Relaxed structures: HgTlF6

In HgTlF6, every Hg atom was replaced by Zn or Cd. Each began in the structure of HgTlF6, and the atoms and the lattice relaxed within its symmetry.

HgTlF6 (P-1), relaxed in r2SCAN+D3(BJ) (our DFT code):
{"group": "P-1", "cell": {"a": 4.888, "b": 5.339, "c": 5.918, "alpha": 69.0, "beta": 65.71, "gamma": 63.55}, "sites": [["F", "2i", 0.0972, 0.3967, 0.7439], ["F", "2i", 0.2466, 0.9395, 0.2345], ["F", "2i", 0.4322, 0.7263, 0.7503], ["Hg", "1h", 0.5, 0.5, 0.5], ["Tl", "1a", 0, 0, 0]]}

HgTlF6 (P-1), relaxed in rVV10 (our DFT code):
{"group": "P-1", "cell": {"a": 4.962, "b": 5.343, "c": 5.964, "alpha": 68.86, "beta": 65.62, "gamma": 63.53}, "sites": [["F", "2i", 0.0842, 0.4118, 0.7492], ["F", "2i", 0.2451, 0.9444, 0.2382], ["F", "2i", 0.446, 0.7337, 0.7465], ["Hg", "1h", 0.5, 0.5, 0.5], ["Tl", "1a", 0, 0, 0]]}

HgTlF6 (P-1), relaxed in BEEF-vdW (VASP):
{"group": "P-1", "cell": {"a": 5.28, "b": 5.475, "c": 6.059, "alpha": 67.75, "beta": 64.71, "gamma": 63.23}, "sites": [["F", "2i", 0.1063, 0.3994, 0.7468], ["F", "2i", 0.2326, 0.9335, 0.2342], ["F", "2i", 0.4277, 0.7358, 0.7483], ["Hg", "1h", 0.5, 0.5, 0.5], ["Tl", "1a", 0, 0, 0]]}

HgTlF6 (P-1), relaxed in HSE06+D3(BJ) (our DFT code):
{"group": "P-1", "cell": {"a": 5.077, "b": 5.393, "c": 5.935, "alpha": 68.18, "beta": 64.91, "gamma": 63.3}, "sites": [["F", "2i", 0.1181, 0.3859, 0.7412], ["F", "2i", 0.2361, 0.9319, 0.2318], ["F", "2i", 0.4186, 0.7247, 0.7499], ["Hg", "1h", 0.5, 0.5, 0.5], ["Tl", "1a", 0, 0, 0]]}

ZnTlF6 (started in P-1), relaxed in rVV10 (our DFT code) (doubtful: it relaxed to a cell whose proportions differ from the given one's by over 8%):
{"group": "R-3", "cell": {"a": 5.112, "c": 14.57}, "sites": [["F", "18f", 0.0065, 0.69, 0.4208], ["Tl", "3a", 0, 0, 0], ["Zn", "3b", 0, 0, 0.5]]}

ZnTlF6 (P-1), relaxed in HSE06+D3(BJ) (our DFT code):
{"group": "P-1", "cell": {"a": 5.351, "b": 5.351, "c": 5.633, "alpha": 61.66, "beta": 61.68, "gamma": 60.04}, "sites": [["F", "2i", 0.1485, 0.7384, 0.7399], ["F", "2i", 0.2624, 0.627, 0.26], ["F", "2i", 0.3729, 0.1496, 0.7393], ["Tl", "1a", 0, 0, 0], ["Zn", "1h", 0.5, 0.5, 0.5]]}

CdTlF6 (started in P-1), relaxed in rVV10 (our DFT code) (doubtful: it relaxed to a cell whose proportions differ from the given one's by over 8%):
{"group": "R-3", "cell": {"a": 5.215, "c": 15.643}, "sites": [["Cd", "3b", 0, 0, 0.5], ["F", "18f", 0.0019, 0.6708, 0.2502], ["Tl", "3a", 0, 0, 0]]}

CdTlF6 (P-1), relaxed in BEEF-vdW (VASP):
{"group": "P-1", "cell": {"a": 5.487, "b": 5.488, "c": 6.084, "alpha": 63.2, "beta": 63.21, "gamma": 60.01}, "sites": [["Cd", "1h", 0.5, 0.5, 0.5], ["F", "2i", 0.1013, 0.3953, 0.7522], ["F", "2i", 0.249, 0.8987, 0.2477], ["F", "2i", 0.3952, 0.7511, 0.7523], ["Tl", "1a", 0, 0, 0]]}

CdTlF6 (P-1), relaxed in HSE06+D3(BJ) (our DFT code):
{"group": "P-1", "cell": {"a": 5.648, "b": 5.651, "c": 5.93, "alpha": 61.56, "beta": 61.58, "gamma": 60.02}, "sites": [["Cd", "1h", 0.5, 0.5, 0.5], ["F", "2i", 0.1475, 0.7517, 0.752], ["F", "2i", 0.2493, 0.6514, 0.2478], ["F", "2i", 0.3484, 0.1487, 0.7516], ["Tl", "1a", 0, 0, 0]]}

CdTlF6 (P-1), relaxed in LDA (SIESTA):
{"group": "P-1", "cell": {"a": 4.941, "b": 4.942, "c": 5.916, "alpha": 65.38, "beta": 65.36, "gamma": 60.11}, "sites": [["Cd", "1h", 0.5, 0.5, 0.5], ["F", "2i", 0.0622, 0.4421, 0.7497], ["F", "2i", 0.2545, 0.9374, 0.2503], ["F", "2i", 0.442, 0.7466, 0.7493], ["Tl", "1a", 0, 0, 0]]}

ZnTlF6 (P-1), held on the lattice of HgTlF6, relaxed in r2SCAN+D3(BJ) (our DFT code):
{"group": "P-1", "cell": {"a": 4.888, "b": 5.335, "c": 5.92, "alpha": 69.01, "beta": 65.72, "gamma": 63.53}, "sites": [["F", "2i", 0.1549, 0.3673, 0.7148], ["F", "2i", 0.2782, 0.8523, 0.239], ["F", "2i", 0.3701, 0.7355, 0.7294], ["Tl", "1a", 0, 0, 0], ["Zn", "1h", 0.5, 0.5, 0.5]]}

ZnTlF6 (P-1), held on the lattice of HgTlF6, relaxed in rVV10 (our DFT code):
{"group": "P-1", "cell": {"a": 4.966, "b": 5.341, "c": 5.967, "alpha": 68.83, "beta": 65.58, "gamma": 63.5}, "sites": [["F", "2i", 0.1389, 0.3838, 0.725], ["F", "2i", 0.2743, 0.8639, 0.2467], ["F", "2i", 0.394, 0.7368, 0.7284], ["Tl", "1a", 0, 0, 0], ["Zn", "1h", 0.5, 0.5, 0.5]]}

ZnTlF6 (P-1), held on the lattice of HgTlF6, relaxed in HSE06+D3(BJ) (our DFT code):
{"group": "P-1", "cell": {"a": 5.076, "b": 5.398, "c": 5.929, "alpha": 68.22, "beta": 64.94, "gamma": 63.4}, "sites": [["F", "2i", 0.1796, 0.3463, 0.7164], ["F", "2i", 0.269, 0.8453, 0.2323], ["F", "2i", 0.349, 0.7353, 0.7326], ["Tl", "1a", 0, 0, 0], ["Zn", "1h", 0.5, 0.5, 0.5]]}
